Relaxed structures: Ti6Ni16Ge7

Biaxial strain was applied to Ti6Ni16Ge7 in the (110) plane. Positive strain is tensile. Indices refer to the conventional cell of the ordered crystal (Fm-3m). The atoms and the rest of the lattice relaxed, so that the only stress is the imposed one.

Ti6Ni16Ge7 (Fm-3m), +1.2% biaxial strain in the (110) plane, relaxed in PBEsol:
{"group": "Immm", "cell": {"a": 7.877, "b": 8.054, "c": 11.39}, "sites": [["Ge", "2b", 0, 0.5, 0.5], ["Ge", "2c", 0, 0, 0.5], ["Ge", "2d", 0, 0.5, 0], ["Ge", "8k", 0.25, 0.25, 0.25], ["Ni", "8l", 0, 0.2362, 0.3822], ["Ni", "8l", 0, 0.3317, 0.1647], ["Ni", "8m", 0.1693, 0.5, 0.3344], ["Ni", "8m", 0.2362, 0, 0.3809], ["Ti", "4i", 0, 0, 0.2016], ["Ti", "8n", 0.2018, 0.2015, 0]]}

Ti6Ni16Ge7 (Fm-3m), +2.4% biaxial strain in the (110) plane, relaxed in PBEsol:
{"group": "Immm", "cell": {"a": 7.797, "b": 8.15, "c": 11.525}, "sites": [["Ge", "2b", 0, 0.5, 0.5], ["Ge", "2c", 0, 0, 0.5], ["Ge", "2d", 0, 0.5, 0], ["Ge", "8k", 0.25, 0.25, 0.25], ["Ni", "8l", 0, 0.2359, 0.3826], ["Ni", "8l", 0, 0.3326, 0.1638], ["Ni", "8m", 0.1695, 0.5, 0.3343], ["Ni", "8m", 0.2356, 0, 0.3798], ["Ti", "4i", 0, 0, 0.2019], ["Ti", "8n", 0.2023, 0.2019, 0]]}

Ti6Ni16Ge7 (Fm-3m), +3.6% biaxial strain in the (110) plane, relaxed in PBEsol:
{"group": "Immm", "cell": {"a": 7.716, "b": 8.245, "c": 11.66}, "sites": [["Ge", "2b", 0, 0.5, 0.5], ["Ge", "2c", 0, 0, 0.5], ["Ge", "2d", 0, 0.5, 0], ["Ge", "8k", 0.25, 0.25, 0.25], ["Ni", "8l", 0, 0.2356, 0.383], ["Ni", "8l", 0, 0.3335, 0.1628], ["Ni", "8m", 0.1697, 0.5, 0.3342], ["Ni", "8m", 0.2347, 0, 0.3784], ["Ti", "4i", 0, 0, 0.2021], ["Ti", "8n", 0.2028, 0.2022, 0]]}

Ti6Ni16Ge7 (Fm-3m), +3.6% biaxial strain in the (110) plane, other dimensions held, relaxed in PBEsol:
{"group": "Immm", "cell": {"a": 7.959, "b": 8.245, "c": 11.66}, "sites": [["Ge", "2b", 0, 0.5, 0.5], ["Ge", "2c", 0, 0, 0.5], ["Ge", "2d", 0, 0.5, 0], ["Ge", "8k", 0.25, 0.25, 0.25], ["Ni", "8l", 0, 0.2358, 0.3823], ["Ni", "8l", 0, 0.3324, 0.1642], ["Ni", "8m", 0.1694, 0.5, 0.3344], ["Ni", "8m", 0.2359, 0, 0.3803], ["Ti", "4i", 0, 0, 0.2036], ["Ti", "8n", 0.204, 0.2038, 0]]}
